Relaxed structures from a DFT study of Mo on Al's site in Y3Al5O12 (Ia-3d)

They can include metastable forms and reference structures, such as a clean host or a free molecule. Learned potentials proposed many of the starting structures, and made any amorphous part.

A periodic cell (Al19MoO48Y12, charge +3), relaxed in r2SCAN:
80
Lattice="6.0052 6.0052 -6.0052 6.0052 6.0052 6.0052 6.0052 -6.0052 -6.0052" pbc="T T T"
O 11.63 0.563 -10.225
Al 10.472 -0.032 -8.938
O 13.218 2.385 -8.643
O 9.375 1.218 -8.401
Al 12.002 2.982 -7.5
O 8.371 3.389 -7.23
O 7.782 -0.364 -6.622
O 6.571 -4.218 -6.39
O 11.398 1.776 -6.37
O 12.61 4.208 -6.378
Al 8.989 -1.493 -6.016
Y 8.998 1.494 -6.024
Al 9.08 4.465 -6.039
Y 14.875 4.453 -6.024
O 6.602 1.784 -5.651
O 10.215 -0.371 -5.408
O 7.794 5.623 -5.442
O 13.795 6.361 -5.41
O 8.39 -2.634 -4.799
O 14.399 2.622 -4.791
O 9.619 3.367 -4.791
Y 6.023 -2.863 -4.458
Al 6.039 2.932 -4.466
Y 11.997 2.993 -4.508
O 6.377 -0.598 -4.209
O 12.37 0.597 -4.223
O 11.647 5.391 -4.231
O 8.627 1.215 -3.62
O 15.401 4.783 -3.642
O 9.376 7.214 -3.624
O 4.79 2.393 -3.369
O 7.231 3.641 -3.391
O 13.228 8.391 -3.388
Y 10.462 -0.017 -3.143
Al 3.004 -3.003 -3.005
Y 4.507 0.015 -2.996
Al 7.5 0.01 -2.985
Al 3.004 3.003 -3.004
Al 9.01 3.003 -3.004
Al 10.517 5.996 -3.024
Y 13.508 5.991 -3.013
Y 7.562 6.023 -2.865
O 4.792 -2.387 -2.622
O 10.788 2.364 -2.618
O 13.229 3.613 -2.638
O 8.641 -1.207 -2.386
O 2.618 1.224 -2.366
O 9.392 4.789 -2.388
O 6.37 0.614 -1.778
O 5.651 5.41 -1.785
O 11.639 6.604 -1.8
Y 11.995 8.868 -1.557
Y 6.022 3.014 -1.5
Al 11.979 3.074 -1.542
O 8.399 2.636 -1.218
O 3.62 3.385 -1.216
O 9.628 8.642 -1.21
O 4.224 -0.356 -0.6
O 10.224 0.381 -0.566
O 7.805 6.378 -0.6
O 11.415 4.222 -0.358
Mo 0.002 0 -0.002
Al 6.006 0.001 -0.001
Al 8.939 1.54 0.03
Y 3.142 1.551 0.016
Y 9.02 4.509 0.014
Al 6.007 6.006 -0.001
Al 12.011 6.006 -0.002
Al 9.03 7.501 0.008
O 5.408 1.8 0.369
O 6.621 4.229 0.363
O 11.449 10.222 0.38
O 10.235 6.37 0.613
O 9.648 2.615 1.222
Al 6.016 3.023 1.493
O 8.643 4.787 2.391
O 4.798 3.623 2.634
Al 7.548 6.037 2.931
Al 3.004 3.003 3.001
O 6.39 5.442 4.216

A periodic cell (Al19MoO48Y12, charge +1, atomic moments summing to 1.9 μB), relaxed in r2SCAN:
80
Lattice="6.0052 6.0052 -6.0052 6.0052 6.0052 6.0052 6.0052 -6.0052 -6.0052" pbc="T T T"
O 11.634 0.677 -10.1
Al 10.49 -0.006 -8.941
O 13.235 2.41 -8.629
O 9.356 1.215 -8.379
Al 12.006 2.996 -7.507
O 8.399 3.381 -7.222
O 7.786 -0.377 -6.615
O 6.659 -4.139 -6.391
O 11.401 1.78 -6.387
O 12.614 4.211 -6.374
Al 8.998 -1.501 -6.008
Al 6.007 0 -6.007
Y 8.997 1.499 -6.013
Al 9.067 4.482 -6.024
Y 14.939 4.484 -6.025
O 6.619 1.775 -5.643
O 10.216 -0.371 -5.405
O 7.865 5.626 -5.371
O 13.782 6.369 -5.393
O 8.408 -2.632 -4.788
O 14.412 2.633 -4.796
O 9.629 3.361 -4.792
Y 6.02 -2.945 -4.477
Al 6.012 2.944 -4.481
Y 12 2.991 -4.511
O 6.378 -0.601 -4.213
O 12.379 0.623 -4.248
O 11.633 5.399 -4.228
O 8.639 1.216 -3.61
O 15.398 4.792 -3.609
O 9.379 7.223 -3.607
O 4.792 2.379 -3.352
O 7.22 3.616 -3.388
O 13.228 8.399 -3.379
Y 10.497 -0.026 -3.082
Al 3.004 -3.002 -3.004
Y 4.509 0.008 -2.994
Al 7.511 0.003 -2.997
Al 3.004 3.002 -3.005
Al 9.009 3.003 -3.004
Al 10.509 6.002 -3.012
Y 13.512 5.997 -3.015
Y 7.517 6.034 -2.929
O 13.227 3.626 -2.658
O 4.79 -2.393 -2.629
O 10.797 2.39 -2.62
O 8.641 -1.218 -2.401
O 2.621 1.213 -2.4
O 9.378 4.791 -2.398
O 6.387 0.606 -1.782
O 5.638 5.381 -1.761
O 11.642 6.606 -1.796
Y 6.017 3.014 -1.498
Al 12.007 3.061 -1.529
Y 11.999 8.951 -1.528
O 8.389 2.647 -1.216
O 3.607 3.372 -1.214
O 9.611 8.637 -1.221
O 4.236 -0.363 -0.615
O 10.153 0.381 -0.638
O 7.802 6.375 -0.604
O 11.4 4.23 -0.366
Mo 0.001 0 -0.001
Al 6.007 0 -0.002
Y 3.079 1.523 0.016
Al 8.951 1.525 0.015
Y 9.022 4.508 0.007
Al 6.006 6.006 -0.002
Al 9.021 7.505 -0.001
O 5.404 1.794 0.366
O 6.617 4.226 0.377
O 11.359 10.145 0.383
O 10.234 6.382 0.606
O 9.618 2.625 1.214
Al 6.013 3.01 1.497
O 8.661 4.79 2.372
O 4.785 3.595 2.621
Al 7.528 6.013 2.932
Al 3.004 3.003 3.001
O 6.382 5.33 4.09

A periodic cell (Al19MoO48Y12, charge -1, atomic moments summing to 2 μB), relaxed in r2SCAN:
80
Lattice="6.0052 6.0052 -6.0052 6.0052 6.0052 6.0052 6.0052 -6.0052 -6.0052" pbc="T T T"
O 11.608 0.677 -10.126
Al 10.493 0 -8.954
O 13.22 2.388 -8.652
O 9.358 1.218 -8.38
Al 12.017 3 -7.518
O 8.443 3.379 -7.217
O 7.79 -0.393 -6.614
O 6.684 -4.118 -6.409
O 11.406 1.784 -6.401
O 12.609 4.214 -6.384
Y 15.076 4.53 -6.069
Al 9.007 -1.511 -6.002
Al 6.015 0.008 -6.014
Al 12.005 0.009 -6
Y 9.005 1.494 -5.997
Al 9.066 4.487 -6.008
Al 12.02 5.999 -5.999
O 6.666 1.75 -5.632
O 10.22 -0.377 -5.41
O 7.893 5.604 -5.331
O 13.762 6.38 -5.348
O 8.395 -2.644 -4.798
O 14.428 2.645 -4.792
O 9.639 3.353 -4.79
Y 6.001 -3.011 -4.511
Y 12.02 2.997 -4.515
Al 6.039 2.876 -4.443
O 12.386 0.659 -4.258
O 6.378 -0.596 -4.215
O 11.62 5.399 -4.223
O 8.651 1.215 -3.591
O 15.39 4.794 -3.57
O 9.367 7.214 -3.619
O 7.233 3.582 -3.362
O 13.226 8.422 -3.362
O 4.814 2.335 -3.304
Al 2.996 -2.993 -2.993
Y 4.535 0 -2.982
Al 7.524 -0.002 -3.003
Al 3.013 3.013 -3.013
Al 9.019 2.995 -2.995
Y 7.499 6 -3.013
Al 10.501 6.011 -3.007
Y 13.509 6.014 -3.009
Y 10.535 -0.06 -2.942
O 13.227 3.632 -2.656
O 4.797 -2.398 -2.639
O 10.801 2.439 -2.629
O 8.613 -1.248 -2.433
O 2.646 1.227 -2.426
O 9.374 4.796 -2.4
O 6.415 0.6 -1.77
O 5.645 5.382 -1.768
O 11.635 6.601 -1.793
Y 6.006 3.024 -1.476
Al 12.011 3.059 -1.52
Y 11.95 9.071 -1.476
O 8.341 2.703 -1.194
O 3.608 3.367 -1.212
O 9.58 8.61 -1.25
O 10.022 0.527 -0.729
O 4.241 -0.36 -0.625
O 7.8 6.375 -0.598
O 11.388 4.239 -0.363
Y 2.997 1.495 -0.008
Al 8.882 1.565 0.031
Y 9.03 4.53 -0.002
Al 9.011 7.522 -0.003
O 5.411 1.793 0.369
O 6.606 4.237 0.406
O 11.284 10.02 0.524
O 10.243 6.412 0.598
O 9.589 2.645 1.226
Al 6.005 3.005 1.516
O 8.71 4.813 2.334
O 4.758 3.574 2.604
Al 7.57 6.038 2.874
Al 2.991 2.99 2.988
O 6.531 5.278 4.013
Mo 5.919 5.917 5.915

A periodic cell (Al19MoO48Y12, charge -3), relaxed in r2SCAN:
80
Lattice="6.0052 6.0052 -6.0052 6.0052 6.0052 6.0052 6.0052 -6.0052 -6.0052" pbc="T T T"
O 11.593 0.686 -10.133
Al 10.499 0 -8.966
O 13.215 2.378 -8.673
O 9.363 1.214 -8.387
Al 12.026 3.007 -7.537
O 8.503 3.365 -7.229
O 7.798 -0.411 -6.616
O 6.696 -4.118 -6.433
O 11.414 1.787 -6.425
O 12.556 4.226 -6.393
Y 15.202 4.586 -6.053
Al 9.017 -1.524 -6.003
Al 6.029 0.006 -6.014
Al 12.013 0.02 -6.007
Y 9.022 1.482 -5.989
Al 9.065 4.488 -6.014
Al 12.023 6.002 -5.994
O 6.723 1.723 -5.625
O 10.235 -0.38 -5.47
O 7.899 5.584 -5.329
O 13.741 6.392 -5.3
O 8.388 -2.659 -4.813
O 14.427 2.64 -4.78
O 9.642 3.352 -4.799
Y 5.981 -3.08 -4.538
Y 12.039 3.012 -4.531
Al 6.049 2.81 -4.428
O 12.401 0.712 -4.288
O 6.39 -0.586 -4.21
O 11.605 5.402 -4.225
O 8.652 1.232 -3.602
O 9.356 7.203 -3.635
O 15.382 4.788 -3.521
O 7.23 3.564 -3.366
O 13.247 8.417 -3.372
O 4.832 2.29 -3.263
Y 7.482 5.974 -3.09
Y 4.557 -0.013 -2.977
Al 7.56 -0.005 -3
Al 9.018 2.992 -3.001
Al 10.492 6.015 -3.005
Y 13.499 6.029 -3.001
Y 10.596 -0.042 -2.829
O 4.804 -2.404 -2.663
O 13.229 3.632 -2.661
O 10.799 2.492 -2.647
O 8.617 -1.265 -2.451
O 2.649 1.218 -2.449
O 9.361 4.798 -2.411
O 6.443 0.598 -1.762
O 5.663 5.375 -1.784
O 11.636 6.547 -1.787
Y 5.997 3.036 -1.46
Al 12.015 3.053 -1.524
Y 11.975 9.187 -1.427
O 9.572 8.61 -1.272
O 8.299 2.75 -1.186
O 3.607 3.35 -1.214
O 9.89 0.609 -0.84
O 4.235 -0.347 -0.639
O 7.812 6.384 -0.593
O 11.385 4.229 -0.354
Y 2.933 1.473 -0.036
Al 8.822 1.584 0.031
Y 9.045 4.552 -0.021
Al 9.023 7.554 -0.012
O 5.425 1.802 0.372
O 6.607 4.251 0.426
O 10.261 6.437 0.591
O 11.191 9.885 0.599
O 9.574 2.646 1.212
Al 6.005 3.013 1.542
O 8.76 4.826 2.282
O 4.745 3.558 2.599
Al 7.593 6.043 2.803
Al 3 2.996 2.989
Al 9.003 3.011 2.999
Al 9.021 9.012 2.985
O 6.618 5.171 3.869
Mo 5.791 5.786 5.775

A periodic cell (Al19MoO48Y12, charge -3, atomic moments summing to 1.7 μB), relaxed in r2SCAN:
80
Lattice="6.0052 6.0052 -6.0052 6.0052 6.0052 6.0052 6.0052 -6.0052 -6.0052" pbc="T T T"
O 11.519 0.618 -10.15
Al 10.477 -0.027 -8.934
O 13.241 2.403 -8.602
O 9.356 1.209 -8.372
Al 12.017 3.023 -7.522
O 8.478 3.373 -7.24
O 7.807 -0.401 -6.614
O 6.655 -4.157 -6.506
O 11.407 1.795 -6.414
O 12.575 4.235 -6.378
Al 9.026 -1.512 -5.999
Al 6.029 -0.001 -6.003
Al 12.023 0.024 -6.013
Y 9.011 1.493 -6.001
Al 9.075 4.476 -6.022
Y 15.151 4.564 -6.044
Al 12.016 6.016 -5.986
O 6.713 1.739 -5.629
O 10.233 -0.364 -5.424
O 7.861 5.506 -5.347
O 13.769 6.382 -5.322
O 8.408 -2.595 -4.776
O 14.421 2.647 -4.783
O 9.643 3.343 -4.803
Y 6.059 -3.146 -4.535
Y 12.031 3.014 -4.528
Al 6.037 2.821 -4.427
O 12.383 0.693 -4.282
O 6.39 -0.57 -4.206
O 11.616 5.405 -4.215
O 8.657 1.218 -3.594
O 9.421 7.239 -3.604
O 15.362 4.777 -3.52
O 7.222 3.548 -3.365
O 13.238 8.42 -3.351
O 4.823 2.299 -3.265
Y 7.486 6.064 -3.117
Y 4.546 -0.017 -2.961
Al 7.54 -0.003 -2.994
Al 3.009 2.998 -2.997
Al 9.004 3.008 -3.003
Al 10.505 6.014 -2.987
Y 13.496 6.029 -2.997
Y 10.546 -0.05 -2.929
O 4.8 -2.408 -2.65
O 10.786 2.469 -2.661
O 13.214 3.635 -2.662
O 2.648 1.224 -2.456
O 8.628 -1.24 -2.424
O 9.369 4.799 -2.415
O 6.436 0.597 -1.754
O 5.644 5.384 -1.758
O 11.646 6.56 -1.773
Y 5.996 3.037 -1.456
Al 11.99 3.06 -1.535
Y 11.987 9.201 -1.419
O 8.328 2.722 -1.192
O 3.601 3.36 -1.201
O 9.594 8.634 -1.25
O 9.99 0.582 -0.796
O 4.236 -0.352 -0.615
O 7.816 6.393 -0.576
O 11.395 4.233 -0.361
Mo 11.843 11.808 -0.155
Al 8.865 1.571 0.024
Y 9.05 4.544 -0.016
Al 9.027 7.553 -0.006
Y 2.868 1.476 0.053
O 5.447 1.804 0.391
O 6.606 4.252 0.43
O 10.258 6.433 0.598
O 11.163 9.899 0.598
O 9.564 2.641 1.217
Al 6.01 3.014 1.548
O 8.723 4.822 2.313
O 4.766 3.607 2.619
Al 7.582 6.06 2.825
Al 3.007 3.003 3.004
Al 9.012 3.009 2.992
O 6.553 5.292 3.937

A periodic cell (Al19MoO48Y12, charge -2, atomic moments summing to 1 μB), relaxed in r2SCAN:
80
Lattice="6.0052 6.0052 -6.0052 6.0052 6.0052 6.0052 6.0052 -6.0052 -6.0052" pbc="T T T"
O 11.602 0.655 -10.127
Al 10.495 -0.006 -8.95
O 13.215 2.383 -8.663
O 9.364 1.22 -8.378
Al 12.021 3.008 -7.527
O 8.47 3.388 -7.225
O 7.799 -0.4 -6.613
O 6.685 -4.136 -6.42
O 11.409 1.788 -6.414
O 12.582 4.225 -6.388
Al 9.011 -1.517 -5.996
Al 6.023 0.009 -6.015
Al 12.011 0.017 -6.005
Y 9.011 1.495 -5.999
Al 9.058 4.493 -6.001
Y 15.15 4.561 -6.048
Al 12.024 6.003 -5.992
O 6.71 1.736 -5.621
O 10.224 -0.373 -5.42
O 7.885 5.593 -5.314
O 13.766 6.388 -5.327
O 8.39 -2.653 -4.803
O 14.421 2.643 -4.781
O 9.636 3.352 -4.793
Y 5.987 -3.06 -4.53
Y 12.032 3.012 -4.522
Al 6.037 2.824 -4.423
O 12.388 0.688 -4.284
O 6.381 -0.593 -4.21
O 11.617 5.404 -4.221
O 8.655 1.22 -3.59
O 9.364 7.212 -3.622
O 15.377 4.793 -3.529
O 7.227 3.569 -3.362
O 13.24 8.423 -3.355
O 4.824 2.298 -3.261
Y 4.542 -0.009 -2.972
Al 7.536 -0.005 -3
Al 3.015 3.012 -3.01
Al 9.018 2.996 -2.997
Y 7.493 5.991 -3.037
Al 10.5 6.017 -3.001
Y 13.5 6.029 -2.997
Y 10.545 -0.056 -2.933
O 4.798 -2.4 -2.651
O 13.225 3.629 -2.652
O 10.802 2.46 -2.645
O 8.621 -1.251 -2.447
O 2.651 1.23 -2.436
O 9.369 4.798 -2.406
O 6.431 0.597 -1.76
O 5.651 5.378 -1.763
O 11.637 6.57 -1.783
Y 6.003 3.026 -1.46
Al 12.012 3.044 -1.518
Y 11.982 9.199 -1.419
O 9.572 8.625 -1.261
O 8.327 2.726 -1.19
O 3.61 3.361 -1.204
O 9.99 0.58 -0.795
O 4.232 -0.35 -0.623
O 7.812 6.384 -0.595
O 11.388 4.229 -0.357
Mo 11.848 11.81 -0.146
Y 2.95 1.483 -0.024
Al 8.868 1.574 0.024
Y 9.042 4.543 -0.007
Al 9.023 7.549 -0.008
O 5.423 1.798 0.382
O 6.606 4.245 0.423
O 10.252 6.429 0.599
O 11.16 9.894 0.597
O 9.583 2.646 1.221
Al 6.008 3.008 1.542
O 8.725 4.824 2.313
O 4.757 3.587 2.612
Al 7.584 6.062 2.829
Al 2.998 2.993 2.993
Al 9.001 3.015 3.006
O 6.551 5.299 3.941

A periodic cell (Al19MoO48Y12, atomic moments summing to 2.8 μB), relaxed in r2SCAN:
80
Lattice="6.0052 6.0052 -6.0052 6.0052 6.0052 6.0052 6.0052 -6.0052 -6.0052" pbc="T T T"
O 11.634 0.719 -10.069
Al 10.491 0.005 -8.94
O 13.237 2.414 -8.635
O 9.348 1.218 -8.371
Al 12.012 2.999 -7.513
O 8.415 3.385 -7.213
O 7.786 -0.386 -6.612
O 6.726 -4.063 -6.386
O 11.408 1.78 -6.393
O 12.61 4.212 -6.374
Al 9.006 -1.504 -6.007
Al 6.006 0 -6.007
Y 8.998 1.493 -6.008
Al 9.079 4.485 -6.002
Y 14.972 4.496 -6.023
O 6.636 1.762 -5.639
O 10.22 -0.367 -5.408
O 13.773 6.373 -5.377
O 7.949 5.626 -5.289
O 8.421 -2.626 -4.782
O 14.412 2.634 -4.79
O 9.647 3.341 -4.79
Y 6.023 -2.959 -4.497
Al 6.002 2.934 -4.486
Y 12.01 2.993 -4.508
O 6.373 -0.597 -4.214
O 12.38 0.63 -4.244
O 11.625 5.401 -4.227
O 8.638 1.218 -3.607
O 15.398 4.799 -3.599
O 9.386 7.232 -3.595
O 7.213 3.597 -3.388
O 13.229 8.405 -3.375
O 4.79 2.365 -3.342
Al 3.004 -3.002 -3.004
Y 4.506 0.001 -2.994
Al 7.512 0 -3.001
Y 10.498 -0.016 -3.047
Al 3.004 3.003 -3.004
Al 9.01 3.003 -3.004
Y 7.524 6.02 -2.961
Al 10.506 6.005 -3.007
Y 13.507 6.004 -3.014
O 13.229 3.642 -2.665
O 4.79 -2.4 -2.635
O 10.805 2.407 -2.621
O 8.632 -1.226 -2.414
O 2.62 1.208 -2.409
O 9.38 4.787 -2.401
O 6.392 0.604 -1.782
O 5.64 5.377 -1.764
O 11.644 6.604 -1.794
Y 6.009 3.015 -1.497
Al 12.017 3.072 -1.522
Y 11.996 8.964 -1.517
O 8.371 2.663 -1.219
O 3.607 3.373 -1.218
O 9.598 8.633 -1.227
O 10.07 0.379 -0.72
O 4.246 -0.369 -0.633
O 7.798 6.374 -0.6
O 11.382 4.244 -0.369
Mo 0.002 0 -0.002
Al 6.006 0 -0.001
Y 3.047 1.509 0.015
Al 8.94 1.52 -0.007
Y 9.02 4.512 -0.003
Al 6.007 6.006 -0.001
Al 9.012 7.511 -0.002
O 5.408 1.794 0.365
O 6.611 4.226 0.385
O 11.293 10.067 0.376
O 10.232 6.393 0.604
O 9.604 2.62 1.204
Al 6.007 3.006 1.504
O 8.67 4.787 2.362
O 4.781 3.592 2.625
Al 7.529 6 2.932
Al 3.004 3.003 3.001
O 6.386 5.287 4.06

A periodic cell (Al19MoO48Y12, charge +2, atomic moments summing to 0.9 μB), relaxed in r2SCAN:
80
Lattice="6.0052 6.0052 -6.0052 6.0052 6.0052 6.0052 6.0052 -6.0052 -6.0052" pbc="T T T"
O 11.632 0.596 -10.177
Al 10.478 -0.025 -8.95
O 13.228 2.393 -8.646
O 9.368 1.214 -8.399
Al 12.008 2.987 -7.511
O 8.386 3.379 -7.234
O 7.785 -0.372 -6.623
O 6.593 -4.184 -6.406
O 11.403 1.778 -6.383
O 12.616 4.208 -6.383
Al 8.995 -1.499 -6.017
Y 9.002 1.492 -6.024
Al 9.075 4.466 -6.038
Y 14.912 4.468 -6.029
O 6.613 1.775 -5.651
O 10.218 -0.372 -5.41
O 7.839 5.613 -5.411
O 13.789 6.365 -5.406
O 8.395 -2.638 -4.802
O 14.406 2.626 -4.798
O 9.626 3.357 -4.798
Y 6.021 -2.904 -4.478
Al 6.035 2.933 -4.473
Y 12.002 2.992 -4.512
O 6.376 -0.603 -4.216
O 12.377 0.606 -4.237
O 11.64 5.393 -4.234
O 8.631 1.213 -3.62
O 15.395 4.783 -3.632
O 9.38 7.219 -3.622
O 4.794 2.385 -3.365
O 7.23 3.622 -3.385
O 13.226 8.396 -3.389
Y 10.478 -0.018 -3.115
Y 4.505 0.01 -3.001
Al 7.505 0.003 -2.997
Al 9.011 3 -3.009
Al 10.513 5.999 -3.023
Y 13.507 5.993 -3.018
Y 7.549 6.021 -2.904
O 4.795 -2.394 -2.633
O 10.79 2.377 -2.632
O 13.228 3.617 -2.649
O 8.64 -1.216 -2.4
O 2.625 1.222 -2.384
O 9.388 4.788 -2.399
O 6.377 0.607 -1.786
O 5.646 5.398 -1.781
O 11.641 6.606 -1.803
Y 6.019 3.011 -1.498
Al 11.984 3.069 -1.545
Y 11.999 8.902 -1.546
O 8.394 2.642 -1.22
O 3.615 3.378 -1.22
O 9.626 8.642 -1.219
O 4.232 -0.366 -0.614
O 10.181 0.386 -0.609
O 7.804 6.378 -0.609
O 11.407 4.227 -0.367
Al 6.007 -0.002 -0.006
Y 3.112 1.532 0.009
Al 8.947 1.533 0.018
Y 9.019 4.509 0.002
Al 6.009 6.005 -0.006
Al 12.012 6.004 -0.008
Al 9.027 7.505 -0.002
O 5.404 1.793 0.363
O 6.619 4.227 0.365
O 11.431 10.185 0.387
O 10.235 6.375 0.605
O 9.634 2.622 1.215
Al 6.012 3.015 1.489
O 8.652 4.788 2.378
O 4.794 3.611 2.625
Al 7.543 6.028 2.932
Al 3.007 3.001 2.994
Al 9.01 3.002 2.995
Al 9.01 9.007 2.996
O 6.392 5.405 4.161
Mo 6.007 6.004 5.999

A periodic cell (Al19MoO48Y12, charge +3), relaxed in r2SCAN:
80
Lattice="6.0052 6.0052 -6.0052 6.0052 6.0052 6.0052 6.0052 -6.0052 -6.0052" pbc="T T T"
O 11.631 0.633 -10.213
Al 10.513 -0.001 -9.008
Al 9.021 2.993 -8.983
O 13.25 2.401 -8.654
O 9.389 1.202 -8.378
Al 12.014 3.006 -7.514
O 8.412 3.384 -7.207
O 7.767 -0.357 -6.607
O 6.603 -4.204 -6.39
O 11.428 1.76 -6.403
O 12.592 4.224 -6.356
Al 9.005 -1.495 -6.002
Y 9.022 1.507 -6.009
Al 9.012 4.52 -5.996
Y 15.03 4.498 -6.003
Al 6.04 -0.032 -5.872
O 6.585 1.779 -5.657
O 10.222 -0.367 -5.404
O 7.814 5.673 -5.356
O 13.773 6.362 -5.405
O 8.43 -2.654 -4.783
O 14.418 2.621 -4.805
O 9.625 3.407 -4.758
Y 5.99 -3.005 -4.517
Y 12.068 2.866 -4.529
Al 6.009 2.999 -4.499
O 6.378 -0.645 -4.181
O 12.393 0.586 -4.233
O 11.622 5.379 -4.227
O 8.635 1.179 -3.65
O 15.394 4.804 -3.635
O 9.396 7.221 -3.63
O 4.793 2.401 -3.371
O 7.246 3.604 -3.36
O 13.204 8.357 -3.335
Al 8.974 -2.87 -2.973
Y 4.488 0 -3.003
Al 7.507 0 -3.003
Y 10.522 0.001 -3.003
Al 8.974 2.87 -3.034
Y 7.366 6.005 -3.002
Mo 10.513 6.004 -3.005
Y 13.644 6.005 -3.003
O 10.79 2.405 -2.657
O 13.205 3.653 -2.671
O 4.793 -2.402 -2.637
O 8.635 -1.179 -2.358
O 2.622 1.231 -2.417
O 9.397 4.785 -2.378
O 6.378 0.645 -1.825
O 5.626 5.372 -1.798
O 11.619 6.63 -1.784
Y 5.991 3.007 -1.494
Al 12.006 3.015 -1.518
Y 12.066 9.145 -1.474
O 8.429 2.654 -1.223
O 3.586 3.401 -1.243
O 9.624 8.605 -1.25
O 7.815 6.338 -0.65
O 4.225 -0.348 -0.6
O 10.222 0.368 -0.603
O 11.393 4.251 -0.404
Al 6.04 0.03 -0.134
Y 2.948 1.528 -0.138
Al 11.999 0.026 0.007
Al 9.005 1.495 -0.005
Al 5.994 5.979 -0.009
Al 9.014 7.491 -0.012
Y 8.954 4.477 0.137
O 5.388 1.754 0.401
O 6.603 4.203 0.383
O 11.428 10.251 0.397
O 10.23 6.353 0.598
O 9.591 2.604 1.242
Al 6 2.99 1.516
O 8.627 4.774 2.416
O 4.784 3.6 2.655
Al 7.509 6.005 3.002
Al 9.021 9.018 2.976
O 6.387 5.419 4.23

A periodic cell (Al19MoO48Y12, charge +1, atomic moments summing to 1.8 μB), relaxed in r2SCAN:
80
Lattice="6.0052 6.0052 -6.0052 6.0052 6.0052 6.0052 6.0052 -6.0052 -6.0052" pbc="T T T"
O 11.627 0.608 -10.228
Al 10.51 0 -9.009
O 13.207 2.411 -8.651
O 9.393 1.219 -8.401
Al 11.996 3.007 -7.515
O 8.412 3.374 -7.219
O 7.812 -0.358 -6.598
O 6.602 -4.215 -6.377
O 11.4 1.788 -6.38
O 12.626 4.212 -6.394
Al 9.023 -1.495 -6.002
Al 12.004 -0.002 -6.004
Y 9.015 1.511 -5.996
Al 9.005 4.509 -6.004
Y 15.019 4.494 -6.016
Al 6.039 -0.001 -5.948
O 6.62 1.793 -5.62
O 10.232 -0.364 -5.391
O 7.782 5.633 -5.4
O 13.817 6.363 -5.415
O 8.394 -2.615 -4.796
O 14.417 2.631 -4.793
O 9.611 3.405 -4.763
Y 6 -2.994 -4.511
Al 5.991 2.998 -4.498
Y 12.047 2.957 -4.516
O 11.758 5.339 -4.269
O 6.375 -0.613 -4.207
O 12.384 0.606 -4.217
O 9.26 7.269 -3.669
O 8.64 1.204 -3.617
O 15.398 4.786 -3.611
O 4.782 2.387 -3.367
O 7.202 3.594 -3.361
O 13.236 8.4 -3.376
Al 3.01 -3 -3.002
Al 8.975 -2.946 -3.002
Y 4.501 0 -3.003
Al 7.507 0 -3.004
Y 10.514 0 -3.004
Al 8.975 2.947 -3.005
Al 3.01 2.999 -3.005
Y 7.428 6.006 -3.003
Mo 10.512 6.006 -3.006
Y 13.593 6.005 -3.003
O 4.781 -2.387 -2.64
O 10.792 2.415 -2.642
O 13.237 3.61 -2.631
O 8.641 -1.203 -2.39
O 2.63 1.214 -2.398
O 9.262 4.743 -2.338
O 6.375 0.613 -1.8
O 5.621 5.397 -1.785
O 11.756 6.67 -1.739
Y 6 2.993 -1.494
Al 12.014 3.006 -1.507
Y 12.047 9.052 -1.492
O 8.394 2.616 -1.211
O 3.614 3.376 -1.216
O 9.611 8.606 -1.244
O 4.222 -0.363 -0.59
O 10.232 0.364 -0.616
O 7.782 6.377 -0.607
O 11.408 4.245 -0.4
Al 6.039 0.001 -0.059
Al 12.005 0.001 -0.003
Y 2.967 1.511 -0.045
Al 9.023 1.495 -0.005
Y 8.972 4.494 0.043
Al 9.005 7.501 -0.003
O 5.402 1.76 0.4
O 6.602 4.215 0.371
O 11.4 10.222 0.373
O 10.227 6.368 0.588
O 9.619 2.629 1.214
Al 6.009 3 1.506
O 8.635 4.791 2.396
O 4.786 3.59 2.64
Al 7.506 6.005 3.002
O 6.378 5.399 4.215

A periodic cell (Al19MoO48Y12, charge -1, atomic moments summing to 1.8 μB), relaxed in r2SCAN:
80
Lattice="6.0052 6.0052 -6.0052 6.0052 6.0052 6.0052 6.0052 -6.0052 -6.0052" pbc="T T T"
O 11.614 0.59 -10.246
Al 10.513 0 -9.009
O 13.178 2.443 -8.625
O 9.41 1.236 -8.416
Al 11.972 3.018 -7.503
O 8.42 3.367 -7.223
O 7.844 -0.378 -6.566
O 6.591 -4.219 -6.378
O 11.381 1.813 -6.356
O 12.641 4.218 -6.418
Al 9.049 -1.503 -5.992
Al 6.053 0 -5.976
Al 12.006 0.019 -5.99
Y 9.008 1.504 -6.004
Al 9.01 4.503 -6.002
Y 15.013 4.503 -6.007
O 6.634 1.786 -5.596
O 10.245 -0.36 -5.379
O 7.76 5.601 -5.445
O 13.85 6.384 -5.447
O 8.376 -2.586 -4.793
O 14.426 2.637 -4.789
O 9.605 3.398 -4.76
Y 6.009 -3.01 -4.502
Al 5.967 2.988 -4.51
Y 12.027 3.043 -4.487
O 11.894 5.334 -4.283
O 6.373 -0.606 -4.208
O 12.38 0.62 -4.204
O 9.128 7.284 -3.699
O 8.642 1.206 -3.612
O 15.415 4.77 -3.595
O 4.771 2.375 -3.365
O 7.173 3.563 -3.386
O 13.258 8.439 -3.405
Al 8.961 -2.977 -3.01
Y 4.498 0 -3.003
Al 7.508 0 -3.004
Y 10.518 0 -3.004
Al 3.009 2.988 -2.988
Al 8.961 2.977 -2.996
Y 7.467 6.007 -3.003
Mo 10.514 6 -3.011
Y 13.567 6.006 -3.002
O 4.77 -2.374 -2.641
O 10.774 2.411 -2.618
O 13.258 3.571 -2.601
O 8.643 -1.205 -2.396
O 2.634 1.201 -2.389
O 9.128 4.728 -2.305
O 6.373 0.607 -1.8
O 5.608 5.415 -1.766
O 11.887 6.674 -1.726
Y 6.009 3.009 -1.501
Al 12.005 3.014 -1.503
Y 12.025 8.965 -1.522
O 8.376 2.586 -1.214
O 3.63 3.358 -1.196
O 9.604 8.616 -1.245
O 4.238 -0.383 -0.589
O 10.245 0.36 -0.628
O 7.76 6.409 -0.562
O 11.412 4.242 -0.382
Al 6.056 0 -0.033
Y 2.977 1.489 0.03
Al 9.049 1.503 -0.015
Y 8.981 4.516 -0.03
Al 9.01 7.508 -0.006
Al 12.006 11.992 -0.017
O 11.382 10.197 0.349
O 5.407 1.762 0.382
O 6.591 4.219 0.371
O 10.242 6.388 0.587
O 9.635 2.647 1.194
Al 6 2.991 1.501
O 8.64 4.803 2.388
O 4.769 3.594 2.616
Al 9.014 3.017 2.986
Al 7.506 6.005 3.002
O 6.375 5.385 4.202
